Relaxed structures: TiPd3

In TiPd3, one Ti atom in 8 was replaced by Cd, Sn or Sb. All runs used one cell of 32 atoms, in which the atoms and the lattice relaxed.

Cd substituting for Ti in TiPd3 (Pm-3m), 1 in 8, relaxed in r2SCAN (VASP):
{"group": "Pm-3m", "cell": {"a": 7.819}, "sites": [["Cd", "1a", 0, 0, 0], ["Pd", "12i", 0, 0.2553, 0.2553], ["Pd", "12j", 0.251, 0.251, 0.5], ["Ti", "1b", 0.5, 0.5, 0.5], ["Ti", "3c", 0, 0.5, 0.5], ["Ti", "3d", 0, 0, 0.5]]}

Cd substituting for Ti in TiPd3 (Pm-3m), 1 in 8, relaxed in PBEsol (VASP):
{"group": "Pm-3m", "cell": {"a": 7.754}, "sites": [["Cd", "1a", 0, 0, 0], ["Pd", "12i", 0, 0.2551, 0.2551], ["Pd", "12j", 0.2509, 0.2509, 0.5], ["Ti", "1b", 0.5, 0.5, 0.5], ["Ti", "3c", 0, 0.5, 0.5], ["Ti", "3d", 0, 0, 0.5]]}

Sn substituting for Ti in TiPd3 (Pm-3m), 1 in 8, relaxed in r2SCAN (VASP):
{"group": "Pm-3m", "cell": {"a": 7.823}, "sites": [["Pd", "12i", 0, 0.2546, 0.2546], ["Pd", "12j", 0.2509, 0.2509, 0.5], ["Sn", "1a", 0, 0, 0], ["Ti", "1b", 0.5, 0.5, 0.5], ["Ti", "3c", 0, 0.5, 0.5], ["Ti", "3d", 0, 0, 0.5]]}

Sn substituting for Ti in TiPd3 (Pm-3m), 1 in 8, relaxed in PBEsol (VASP):
{"group": "Pm-3m", "cell": {"a": 7.759}, "sites": [["Pd", "12i", 0, 0.2546, 0.2546], ["Pd", "12j", 0.2509, 0.2509, 0.5], ["Sn", "1a", 0, 0, 0], ["Ti", "1b", 0.5, 0.5, 0.5], ["Ti", "3c", 0, 0.5, 0.5], ["Ti", "3d", 0, 0, 0.5]]}

Sb substituting for Ti in TiPd3 (Pm-3m), 1 in 8, relaxed in r2SCAN (VASP):
{"group": "Pm-3m", "cell": {"a": 7.828}, "sites": [["Pd", "12i", 0, 0.2551, 0.2551], ["Pd", "12j", 0.2511, 0.2511, 0.5], ["Sb", "1a", 0, 0, 0], ["Ti", "1b", 0.5, 0.5, 0.5], ["Ti", "3c", 0, 0.5, 0.5], ["Ti", "3d", 0, 0, 0.5]]}

Sb substituting for Ti in TiPd3 (Pm-3m), 1 in 8, relaxed in PBEsol (VASP):
{"group": "Pm-3m", "cell": {"a": 7.764}, "sites": [["Pd", "12i", 0, 0.255, 0.255], ["Pd", "12j", 0.2511, 0.2511, 0.5], ["Sb", "1a", 0, 0, 0], ["Ti", "1b", 0.5, 0.5, 0.5], ["Ti", "3c", 0, 0.5, 0.5], ["Ti", "3d", 0, 0, 0.5]]}
